Relaxed structures: SrCaAl2Si2O8F2

Biaxial strain was applied to SrCaAl2Si2O8F2 in the (010) plane. Positive strain is tensile. Indices refer to the conventional cell of the ordered crystal (C2). The atoms and the rest of the lattice relaxed, so that the only stress is the imposed one.

SrCaAl2Si2O8F2 (C2), -0.75% biaxial strain in the (010) plane, relaxed in r2SCAN:
{"group": "C2", "cell": {"a": 6.461, "b": 8.629, "c": 6.913, "beta": 114.5}, "sites": [["Al", "4c", 0.0057, 0.9995, 0.7531], ["Ca", "2a", 0, 0.6633, 0], ["F", "2a", 0, 0.9326, 0], ["F", "2b", 0, 0.0589, 0.5], ["O", "4c", 0.0849, 0.7955, 0.3506], ["O", "4c", 0.1053, 0.2017, 0.8694], ["O", "4c", 0.1903, 0.4334, 0.159], ["O", "4c", 0.2035, 0.5743, 0.6538], ["Si", "2a", 0, 0.3125, 0], ["Si", "2b", 0, 0.6887, 0.5], ["Sr", "2b", 0, 0.3354, 0.5]]}

SrCaAl2Si2O8F2 (C2), -0.75% biaxial strain in the (010) plane, relaxed in PBEsol:
{"group": "C2", "cell": {"a": 6.464, "b": 8.628, "c": 6.927, "beta": 114.65}, "sites": [["Al", "4c", 0.0055, 0.9995, 0.7531], ["Ca", "2a", 0, 0.6627, 0], ["F", "2a", 0, 0.9312, 0], ["F", "2b", 0, 0.0603, 0.5], ["O", "4c", 0.0863, 0.7953, 0.3505], ["O", "4c", 0.1064, 0.2019, 0.869], ["O", "4c", 0.1903, 0.4344, 0.1598], ["O", "4c", 0.2034, 0.5733, 0.6549], ["Si", "2a", 0, 0.3124, 0], ["Si", "2b", 0, 0.6887, 0.5], ["Sr", "2b", 0, 0.3359, 0.5]]}

SrCaAl2Si2O8F2 (C2), -1.5% biaxial strain in the (010) plane, relaxed in r2SCAN:
{"group": "C2", "cell": {"a": 6.412, "b": 8.661, "c": 6.861, "beta": 114.5}, "sites": [["Al", "4c", 0.0058, 0.9995, 0.7532], ["Ca", "2a", 0, 0.6627, 0], ["F", "2a", 0, 0.9319, 0], ["F", "2b", 0, 0.0601, 0.5], ["O", "4c", 0.0854, 0.7956, 0.3505], ["O", "4c", 0.1065, 0.2015, 0.8698], ["O", "4c", 0.1897, 0.4331, 0.1613], ["O", "4c", 0.2034, 0.5744, 0.6559], ["Si", "2a", 0, 0.3123, 0], ["Si", "2b", 0, 0.6887, 0.5], ["Sr", "2b", 0, 0.3362, 0.5]]}

SrCaAl2Si2O8F2 (C2), -1.5% biaxial strain in the (010) plane, relaxed in PBEsol:
{"group": "C2", "cell": {"a": 6.415, "b": 8.661, "c": 6.875, "beta": 114.65}, "sites": [["Al", "4c", 0.0057, 0.9995, 0.7532], ["Ca", "2a", 0, 0.662, 0], ["F", "2a", 0, 0.9305, 0], ["F", "2b", 0, 0.0616, 0.5], ["O", "4c", 0.0868, 0.7955, 0.3504], ["O", "4c", 0.1076, 0.2016, 0.8694], ["O", "4c", 0.1896, 0.4341, 0.1622], ["O", "4c", 0.2032, 0.5734, 0.6571], ["Si", "2a", 0, 0.3122, 0], ["Si", "2b", 0, 0.6887, 0.5], ["Sr", "2b", 0, 0.3367, 0.5]]}

SrCaAl2Si2O8F2 (C2), -2.25% biaxial strain in the (010) plane, relaxed in r2SCAN:
{"group": "C2", "cell": {"a": 6.363, "b": 8.694, "c": 6.809, "beta": 114.5}, "sites": [["Al", "4c", 0.006, 0.9995, 0.7532], ["Ca", "2a", 0, 0.662, 0], ["F", "2a", 0, 0.9312, 0], ["F", "2b", 0, 0.0614, 0.5], ["O", "4c", 0.0859, 0.7958, 0.3504], ["O", "4c", 0.1076, 0.2013, 0.87], ["O", "4c", 0.1891, 0.4329, 0.1636], ["O", "4c", 0.2031, 0.5744, 0.658], ["Si", "2a", 0, 0.3122, 0], ["Si", "2b", 0, 0.6886, 0.5], ["Sr", "2b", 0, 0.337, 0.5]]}

SrCaAl2Si2O8F2 (C2), -2.25% biaxial strain in the (010) plane, relaxed in PBEsol:
{"group": "C2", "cell": {"a": 6.366, "b": 8.695, "c": 6.823, "beta": 114.65}, "sites": [["Al", "4c", 0.0059, 0.9995, 0.7532], ["Ca", "2a", 0, 0.6613, 0], ["F", "2a", 0, 0.9298, 0], ["F", "2b", 0, 0.063, 0.5], ["O", "4c", 0.0872, 0.7956, 0.3502], ["O", "4c", 0.1087, 0.2014, 0.8696], ["O", "4c", 0.189, 0.4338, 0.1647], ["O", "4c", 0.2029, 0.5734, 0.6592], ["Si", "2a", 0, 0.3121, 0], ["Si", "2b", 0, 0.6887, 0.5], ["Sr", "2b", 0, 0.3376, 0.5]]}

SrCaAl2Si2O8F2 (C2), -2.25% biaxial strain in the (010) plane, other dimensions held, relaxed in r2SCAN:
{"group": "C2", "cell": {"a": 6.363, "b": 8.598, "c": 6.809, "beta": 114.5}, "sites": [["Al", "4c", 0.0062, 0.9995, 0.7533], ["Ca", "2a", 0, 0.6621, 0], ["F", "2a", 0, 0.9312, 0], ["F", "2b", 0, 0.0608, 0.5], ["O", "4c", 0.0866, 0.7957, 0.35], ["O", "4c", 0.1084, 0.2012, 0.8701], ["O", "4c", 0.1891, 0.4329, 0.1647], ["O", "4c", 0.2036, 0.5747, 0.6588], ["Si", "2a", 0, 0.312, 0], ["Si", "2b", 0, 0.6889, 0.5], ["Sr", "2b", 0, 0.3368, 0.5]]}

SrCaAl2Si2O8F2 (C2), -2.25% biaxial strain in the (010) plane, other dimensions held, relaxed in PBEsol:
{"group": "C2", "cell": {"a": 6.366, "b": 8.596, "c": 6.823, "beta": 114.65}, "sites": [["Al", "4c", 0.0061, 0.9995, 0.7533], ["Ca", "2a", 0, 0.6615, 0], ["F", "2a", 0, 0.9298, 0], ["F", "2b", 0, 0.0623, 0.5], ["O", "4c", 0.088, 0.7955, 0.3499], ["O", "4c", 0.1097, 0.2014, 0.8698], ["O", "4c", 0.1889, 0.4337, 0.1659], ["O", "4c", 0.2035, 0.5738, 0.6602], ["Si", "2a", 0, 0.3118, 0], ["Si", "2b", 0, 0.6891, 0.5], ["Sr", "2b", 0, 0.3374, 0.5]]}
